Relaxed structures: CdZnSe2

In CdZnSe2, one Cd atom in 7 was replaced by Ga, In or Au. All runs used one cell of 28 atoms, in which the atoms and the lattice relaxed.

CdZnSe2 (R3m), relaxed in PBE (VASP):
{"group": "R3m", "cell": {"a": 4.211, "c": 20.803}, "sites": [["Cd", "3a", 0, 0, 0.0016], ["Se", "3a", 0, 0, 0.1302], ["Se", "3a", 0, 0, 0.6186], ["Zn", "3a", 0, 0, 0.4996]]}

Ga substituting for Cd in CdZnSe2 (R3m), 1 in 7, relaxed in PBE (VASP):
{"group": "R3", "cell": {"a": 11.149, "c": 20.762}, "sites": [["Cd", "9b", 0.0513, 0.8122, 0.6636], ["Cd", "9b", 0.1407, 0.4273, 0.9984], ["Ga", "3a", 0, 0, 0.0001], ["Se", "3a", 0, 0, 0.3806], ["Se", "3a", 0, 0, 0.8772], ["Se", "9b", 0.0445, 0.8196, 0.0453], ["Se", "9b", 0.0454, 0.8076, 0.535], ["Se", "9b", 0.1422, 0.4281, 0.8696], ["Se", "9b", 0.1467, 0.4292, 0.3823], ["Zn", "3a", 0, 0, 0.5002], ["Zn", "9b", 0.0467, 0.8119, 0.1677], ["Zn", "9b", 0.1432, 0.4273, 0.5021]]}

In substituting for Cd in CdZnSe2 (R3m), 1 in 7, relaxed in PBE (VASP):
{"group": "R3", "cell": {"a": 11.197, "c": 20.904}, "sites": [["Cd", "9b", 0.0449, 0.2363, 0.669], ["Cd", "9b", 0.1457, 0.7151, 0.0027], ["In", "3a", 0, 0, 0.0009], ["Se", "3a", 0, 0, 0.1302], ["Se", "3a", 0, 0, 0.6186], ["Se", "9b", 0.0474, 0.2381, 0.7971], ["Se", "9b", 0.0486, 0.2382, 0.2851], ["Se", "9b", 0.1427, 0.7137, 0.1307], ["Se", "9b", 0.1427, 0.7142, 0.6186], ["Zn", "3a", 0, 0, 0.4994], ["Zn", "9b", 0.049, 0.2411, 0.166], ["Zn", "9b", 0.1435, 0.7138, 0.4977]]}

Au substituting for Cd in CdZnSe2 (R3m), 1 in 7, spin-polarized, relaxed in PBE (VASP):
{"group": "R3", "cell": {"a": 11.065, "c": 20.88}, "sites": [["Au", "3a", 0, 0, 0.9906], ["Cd", "9b", 0.0509, 0.8089, 0.6652], ["Cd", "9b", 0.1444, 0.4244, 0.9988], ["Se", "3a", 0, 0, 0.382], ["Se", "3a", 0, 0, 0.869], ["Se", "9b", 0.0443, 0.817, 0.0486], ["Se", "9b", 0.0475, 0.8091, 0.537], ["Se", "9b", 0.1427, 0.4278, 0.8708], ["Se", "9b", 0.1436, 0.4266, 0.3814], ["Zn", "3a", 0, 0, 0.501], ["Zn", "9b", 0.0477, 0.8104, 0.167], ["Zn", "9b", 0.1434, 0.4291, 0.5002]]}
